Relaxed structures: Hf3ZrS5Se3

One point defect at a time was put into Hf3ZrS5Se3: S vacancy (site 5 of 5); S-on-Se antisite (site 2 of 3); S-on-Se antisite (site 3 of 3). The perfect cell has 36 atoms. Its lattice was held, and the atoms relaxed.

A neutral S vacancy (site 5 of 5) in Hf3ZrS5Se3 (P3m1), 36-atom cell, spin-polarized, relaxed in r2SCAN+D3(BJ):
{"group": "P31m", "cell": {"a": 6.378, "c": 23.959}, "sites": [["Hf", "3c", 0, 0.6093, 0.7435], ["Hf", "3c", 0, 0.6665, 0.5055], ["Hf", "3c", 0, 0.6666, 0.9906], ["S", "1a", 0, 0, 0.5646], ["S", "2b", "1/3", "2/3", 0.5651], ["S", "2b", "1/3", "2/3", 0.8094], ["S", "3c", 0, 0.2943, 0.6913], ["S", "3c", 0, 0.3327, 0.9322], ["S", "3c", 0, 0.3334, 0.4468], ["Se", "1a", 0, 0, 0.0576], ["Se", "1a", 0, 0, 0.3202], ["Se", "2b", "1/3", "2/3", 0.0576], ["Se", "2b", "1/3", "2/3", 0.3202], ["Se", "3c", 0, 0.3333, 0.1854], ["Zr", "3c", 0, 0.6667, 0.2528]]}

A neutral S vacancy (site 5 of 5) in Hf3ZrS5Se3 (P3m1), 36-atom cell, spin-polarized, relaxed in rVV10:
{"group": "P31m", "cell": {"a": 6.446, "c": 23.916}, "sites": [["Hf", "3c", 0, 0.6109, 0.7442], ["Hf", "3c", 0, 0.6664, 0.5062], ["Hf", "3c", 0, 0.6666, 0.9894], ["S", "1a", 0, 0, 0.5662], ["S", "2b", "1/3", "2/3", 0.5668], ["S", "2b", "1/3", "2/3", 0.8103], ["S", "3c", 0, 0.2956, 0.6906], ["S", "3c", 0, 0.3325, 0.9301], ["S", "3c", 0, 0.3334, 0.4466], ["Se", "1a", 0, 0, 0.0579], ["Se", "1a", 0, 0, 0.3216], ["Se", "2b", "1/3", "2/3", 0.0579], ["Se", "2b", "1/3", "2/3", 0.3216], ["Se", "3c", 0, 0.3333, 0.1842], ["Zr", "3c", 0, 0.6667, 0.253]]}

A neutral S-on-Se antisite (site 2 of 3) in Hf3ZrS5Se3 (P3m1), 36-atom cell, relaxed in r2SCAN+D3(BJ):
{"group": "P31m", "cell": {"a": 6.378, "c": 23.959}, "sites": [["Hf", "3c", 0, "2/3", 0.5049], ["Hf", "3c", 0, 0.6667, 0.7489], ["Hf", "3c", 0, 0.6699, 0.9921], ["S", "1a", 0, 0, 0.0515], ["S", "1a", 0, 0, 0.5639], ["S", "1a", 0, 0, 0.8078], ["S", "2b", "1/3", "2/3", 0.5639], ["S", "2b", "1/3", "2/3", 0.8078], ["S", "3c", 0, 0.3333, 0.6899], ["S", "3c", 0, 0.3333, 0.4459], ["S", "3c", 0, 0.3358, 0.9338], ["Se", "1a", 0, 0, 0.3194], ["Se", "2b", "1/3", "2/3", 0.059], ["Se", "2b", "1/3", "2/3", 0.3194], ["Se", "3c", 0, 0.3329, 0.1848], ["Zr", "3c", 0, 0.6666, 0.2521]]}

A neutral S-on-Se antisite (site 2 of 3) in Hf3ZrS5Se3 (P3m1), 36-atom cell, relaxed in rVV10:
{"group": "P31m", "cell": {"a": 6.446, "c": 23.916}, "sites": [["Hf", "3c", 0, "2/3", 0.5055], ["Hf", "3c", 0, 0.6667, 0.7488], ["Hf", "3c", 0, 0.67, 0.9913], ["S", "1a", 0, 0, 0.0517], ["S", "1a", 0, 0, 0.5653], ["S", "1a", 0, 0, 0.8086], ["S", "2b", "1/3", "2/3", 0.5653], ["S", "2b", "1/3", "2/3", 0.8086], ["S", "3c", 0, 0.3333, 0.6889], ["S", "3c", 0, 0.3333, 0.4456], ["S", "3c", 0, 0.3361, 0.9323], ["Se", "1a", 0, 0, 0.3209], ["Se", "2b", "1/3", "2/3", 0.0598], ["Se", "2b", "1/3", "2/3", 0.3209], ["Se", "3c", 0, 0.3327, 0.1836], ["Zr", "3c", 0, 0.6665, 0.2523]]}

A neutral S-on-Se antisite (site 3 of 3) in Hf3ZrS5Se3 (P3m1), 36-atom cell, relaxed in r2SCAN+D3(BJ):
{"group": "P31m", "cell": {"a": 6.378, "c": 23.959}, "sites": [["Hf", "3c", 0, 0.6667, 0.5043], ["Hf", "3c", 0, 0.6667, 0.7483], ["Hf", "3c", 0, 0.6667, 0.9912], ["S", "1a", 0, 0, 0.3137], ["S", "1a", 0, 0, 0.5633], ["S", "1a", 0, 0, 0.8073], ["S", "2b", "1/3", "2/3", 0.5633], ["S", "2b", "1/3", "2/3", 0.8073], ["S", "3c", 0, 0.333, 0.4454], ["S", "3c", 0, 0.3333, 0.9333], ["S", "3c", 0, "1/3", 0.6894], ["Se", "1a", 0, 0, 0.0583], ["Se", "2b", "1/3", "2/3", 0.0583], ["Se", "2b", "1/3", "2/3", 0.3211], ["Se", "3c", 0, 0.3356, 0.1865], ["Zr", "3c", 0, 0.6697, 0.2541]]}

A neutral S-on-Se antisite (site 3 of 3) in Hf3ZrS5Se3 (P3m1), 36-atom cell, relaxed in rVV10:
{"group": "P31m", "cell": {"a": 6.446, "c": 23.916}, "sites": [["Hf", "3c", 0, 0.6667, 0.5048], ["Hf", "3c", 0, 0.6667, 0.7482], ["Hf", "3c", 0, 0.6667, 0.9903], ["S", "1a", 0, 0, 0.3147], ["S", "1a", 0, 0, 0.5646], ["S", "1a", 0, 0, 0.808], ["S", "2b", "1/3", "2/3", 0.5646], ["S", "2b", "1/3", "2/3", 0.808], ["S", "3c", 0, 0.333, 0.4449], ["S", "3c", 0, 0.3333, 0.9317], ["S", "3c", 0, 0.3333, 0.6884], ["Se", "1a", 0, 0, 0.0591], ["Se", "2b", "1/3", "2/3", 0.0591], ["Se", "2b", "1/3", "2/3", 0.3227], ["Se", "3c", 0, 0.3357, 0.1854], ["Zr", "3c", 0, 0.6699, 0.2545]]}
